Relaxed structures: MoFe2Al

Biaxial strain was applied to MoFe2Al in the (001) plane. Positive strain is tensile. The atoms and the rest of the lattice relaxed, so that the only stress is the imposed one.

MoFe2Al (I4/mmm), spin-polarized, relaxed in PBEsol (VASP):
{"group": "I4/mmm", "cell": {"a": 4.138, "c": 5.691}, "sites": [["Al", "2a", 0, 0, 0], ["Fe", "4d", 0, 0.5, 0.25], ["Mo", "2b", 0, 0, 0.5]]}

MoFe2Al (I4/mmm), +0.75% biaxial strain in the (001) plane, spin-polarized, relaxed in PBEsol (VASP):
{"group": "I4/mmm", "cell": {"a": 4.169, "c": 5.659}, "sites": [["Al", "2a", 0, 0, 0], ["Fe", "4d", 0, 0.5, 0.25], ["Mo", "2b", 0, 0, 0.5]]}

MoFe2Al (I4/mmm), +1.5% biaxial strain in the (001) plane, spin-polarized, relaxed in PBEsol (VASP):
{"group": "I4/mmm", "cell": {"a": 4.2, "c": 5.629}, "sites": [["Al", "2a", 0, 0, 0], ["Fe", "4d", 0, 0.5, 0.25], ["Mo", "2b", 0, 0, 0.5]]}

MoFe2Al (I4/mmm), +2.25% biaxial strain in the (001) plane, spin-polarized, relaxed in PBEsol (VASP):
{"group": "I4/mmm", "cell": {"a": 4.231, "c": 5.602}, "sites": [["Al", "2a", 0, 0, 0], ["Fe", "4d", 0, 0.5, 0.25], ["Mo", "2b", 0, 0, 0.5]]}

MoFe2Al (I4/mmm), +2.25% biaxial strain in the (001) plane, other dimensions held, spin-polarized, relaxed in PBEsol (VASP):
{"group": "I4/mmm", "cell": {"a": 4.231, "c": 5.691}, "sites": [["Al", "2a", 0, 0, 0], ["Fe", "4d", 0, 0.5, 0.25], ["Mo", "2b", 0, 0, 0.5]]}
